Relaxed structures: Ti3Ta3C4Si2

In Ti3Ta3C4Si2, every Ta atom was replaced by V or Nb. Each began in the structure of Ti3Ta3C4Si2, and the atoms and the lattice relaxed within its symmetry.

Ti3Ta3C4Si2 (P3m1), relaxed in r2SCAN:
{"group": "P3m1", "cell": {"a": 3.12, "c": 17.707}, "sites": [["C", "1b", "1/3", "2/3", 0.0738], ["C", "1b", "1/3", "2/3", 0.4275], ["C", "1c", "2/3", "1/3", 0.5755], ["C", "1c", "2/3", "1/3", 0.9257], ["Si", "1a", 0, 0, 0.2472], ["Si", "1a", 0, 0, 0.7509], ["Ta", "1a", 0, 0, 0.5014], ["Ta", "1a", 0, 0, 0.9998], ["Ta", "1c", "2/3", "1/3", 0.3594], ["Ti", "1b", "1/3", "2/3", 0.6392], ["Ti", "1b", "1/3", "2/3", 0.8622], ["Ti", "1c", "2/3", "1/3", 0.1375]]}

Ti3Ta3C4Si2 (P3m1), relaxed in PBEsol:
{"group": "P3m1", "cell": {"a": 3.096, "c": 17.672}, "sites": [["C", "1b", "1/3", "2/3", 0.0736], ["C", "1b", "1/3", "2/3", 0.428], ["C", "1c", "2/3", "1/3", 0.5759], ["C", "1c", "2/3", "1/3", 0.9254], ["Si", "1a", 0, 0, 0.2466], ["Si", "1a", 0, 0, 0.751], ["Ta", "1a", 0, 0, 0.502], ["Ta", "1a", 0, 0, 0.9996], ["Ta", "1c", "2/3", "1/3", 0.3596], ["Ti", "1b", "1/3", "2/3", 0.6392], ["Ti", "1b", "1/3", "2/3", 0.8625], ["Ti", "1c", "2/3", "1/3", 0.1366]]}

Ti3V3C4Si2 (P3m1), relaxed in r2SCAN:
{"group": "P3m1", "cell": {"a": 2.998, "c": 17.228}, "sites": [["C", "1b", "1/3", "2/3", 0.0721], ["C", "1b", "1/3", "2/3", 0.4251], ["C", "1c", "2/3", "1/3", 0.5643], ["C", "1c", "2/3", "1/3", 0.9335], ["Si", "1a", 0, 0, 0.2559], ["Si", "1a", 0, 0, 0.7491], ["Ti", "1b", "1/3", "2/3", 0.6313], ["Ti", "1b", "1/3", "2/3", 0.8675], ["Ti", "1c", "2/3", "1/3", 0.1383], ["V", "1a", 0, 0, 0.0028], ["V", "1a", 0, 0, 0.4952], ["V", "1c", "2/3", "1/3", 0.3649]]}

Ti3V3C4Si2 (P3m1), relaxed in PBEsol:
{"group": "P3m1", "cell": {"a": 2.973, "c": 17.172}, "sites": [["C", "1b", "1/3", "2/3", 0.0716], ["C", "1b", "1/3", "2/3", 0.4256], ["C", "1c", "2/3", "1/3", 0.5641], ["C", "1c", "2/3", "1/3", 0.9337], ["Si", "1a", 0, 0, 0.2557], ["Si", "1a", 0, 0, 0.7492], ["Ti", "1b", "1/3", "2/3", 0.6314], ["Ti", "1b", "1/3", "2/3", 0.8676], ["Ti", "1c", "2/3", "1/3", 0.1378], ["V", "1a", 0, 0, 0.0026], ["V", "1a", 0, 0, 0.4954], ["V", "1c", "2/3", "1/3", 0.3653]]}

Ti3Nb3C4Si2 (P3m1), relaxed in r2SCAN:
{"group": "P3m1", "cell": {"a": 3.129, "c": 17.762}, "sites": [["C", "1b", "1/3", "2/3", 0.0743], ["C", "1b", "1/3", "2/3", 0.4275], ["C", "1c", "2/3", "1/3", 0.577], ["C", "1c", "2/3", "1/3", 0.9243], ["Nb", "1a", 0, 0, 0.5017], ["Nb", "1a", 0, 0, 0.9994], ["Nb", "1c", "2/3", "1/3", 0.3599], ["Si", "1a", 0, 0, 0.2469], ["Si", "1a", 0, 0, 0.7509], ["Ti", "1b", "1/3", "2/3", 0.6395], ["Ti", "1b", "1/3", "2/3", 0.8623], ["Ti", "1c", "2/3", "1/3", 0.1364]]}

Ti3Nb3C4Si2 (P3m1), relaxed in PBEsol:
{"group": "P3m1", "cell": {"a": 3.099, "c": 17.722}, "sites": [["C", "1b", "1/3", "2/3", 0.0739], ["C", "1b", "1/3", "2/3", 0.428], ["C", "1c", "2/3", "1/3", 0.577], ["C", "1c", "2/3", "1/3", 0.9243], ["Nb", "1a", 0, 0, 0.5021], ["Nb", "1a", 0, 0, 0.9992], ["Nb", "1c", "2/3", "1/3", 0.3602], ["Si", "1a", 0, 0, 0.2465], ["Si", "1a", 0, 0, 0.7509], ["Ti", "1b", "1/3", "2/3", 0.6394], ["Ti", "1b", "1/3", "2/3", 0.8625], ["Ti", "1c", "2/3", "1/3", 0.1358]]}

Ti3V3C4Si2 (P3m1), held on the lattice of Ti3Ta3C4Si2, relaxed in r2SCAN:
{"group": "P3m1", "cell": {"a": 3.12, "c": 17.708}, "sites": [["C", "1b", "1/3", "2/3", 0.0719], ["C", "1b", "1/3", "2/3", 0.4251], ["C", "1c", "2/3", "1/3", 0.5638], ["C", "1c", "2/3", "1/3", 0.9339], ["Si", "1a", 0, 0, 0.2571], ["Si", "1a", 0, 0, 0.7489], ["Ti", "1b", "1/3", "2/3", 0.6274], ["Ti", "1b", "1/3", "2/3", 0.871], ["Ti", "1c", "2/3", "1/3", 0.1349], ["V", "1a", 0, 0, 0.003], ["V", "1a", 0, 0, 0.4945], ["V", "1c", "2/3", "1/3", 0.3685]]}

Ti3V3C4Si2 (P3m1), held on the lattice of Ti3Ta3C4Si2, relaxed in PBEsol:
{"group": "P3m1", "cell": {"a": 3.096, "c": 17.672}, "sites": [["C", "1b", "1/3", "2/3", 0.0711], ["C", "1b", "1/3", "2/3", 0.4258], ["C", "1c", "2/3", "1/3", 0.5634], ["C", "1c", "2/3", "1/3", 0.9344], ["Si", "1a", 0, 0, 0.2568], ["Si", "1a", 0, 0, 0.7489], ["Ti", "1b", "1/3", "2/3", 0.6271], ["Ti", "1b", "1/3", "2/3", 0.8712], ["Ti", "1c", "2/3", "1/3", 0.1342], ["V", "1a", 0, 0, 0.0028], ["V", "1a", 0, 0, 0.4948], ["V", "1c", "2/3", "1/3", 0.3695]]}
